Orthorhombic NbCr5Mo6 from first principles

This crystal was derived from NbW5Mo6 (Immm) by replacing W by Cr.

Method
r2SCAN: meta-GGA DFT, gave the structure
HSE06: hybrid DFT, at the r2SCAN geometry
PBEsol: plane-wave DFT, relaxed for itself
PET-OMat-S: machine-learned potential, relaxed for itself

Computing times, on virtual CPUs of a shared Intel Xeon server
Method | k-points | One run
r2SCAN | 8×8×8 | 3.6 min on 4 CPUs
PBEsol | 8×8×8 | 2.9 min on 4 CPUs
r2SCAN+rVV10 | 8×8×8 | 3.9 min on 2 CPUs
HSE06 | 8×8×8 | 3.9 min on 16 CPUs
PET-OMat-S | n/a | under 1 s on 1 CPU
One run is the wall time to compute the 12-atom cell from scratch, at fixed geometry with those k-points, plus any analysis of its bands, orbitals and charges, which differs between methods.

The properties listed below are for a state with no moment on Cr. HSE06 tends to make a metal's bands too wide and its moments too large, so a GGA is often nearer to measurement. The density of states is a broadened average over interpolated bands, and can be 20% or more from the value at the Fermi level itself. A review of the runs doubts the formation energy from r2SCAN, r2SCAN+rVV10 and HSE06, as the reference from which the result counts may be unsound.

Structure
data_NbCr5Mo6
_symmetry_space_group_name_H-M 'Immm'
_symmetry_Int_Tables_number 71
_cell_length_a 4.3
_cell_length_b 6.09
_cell_length_c 12.907
_cell_angle_alpha 90
_cell_angle_beta 90
_cell_angle_gamma 90
loop_
_atom_site_label
_atom_site_fract_x
_atom_site_fract_y
_atom_site_fract_z
Nb1 0 0 0
Mo1 0 0.242 0.5
Mo2 0 0.2538 0.1699
Cr1 0 0.5 0
Cr2 0 0 0.3335
Cr3 0.5 0 0.1702

Properties
Method | Formation energy (eV/atom) | Volume per atom (Å³) | Bulk modulus (GPa) | Density of states within 0.4 eV of E_F (states/eV per atom)
r2SCAN | 0.169 | 14.08 | n/a | 0.58
HSE06 | n/a | n/a | n/a | 0.42
PBEsol | 0.063 | 13.81 | n/a | 0.67
PET-OMat-S | 0.069 | 14.28 | 229 | n/a

It has no band gap in r2SCAN, and the states at the Fermi level are mainly Cr d and Mo d. It has none in HSE06 either.

Stability
At 0 K, PET-OMat-S finds no imaginary vibration in a supercell of 48 atoms. In r2SCAN it is unstable against its elements.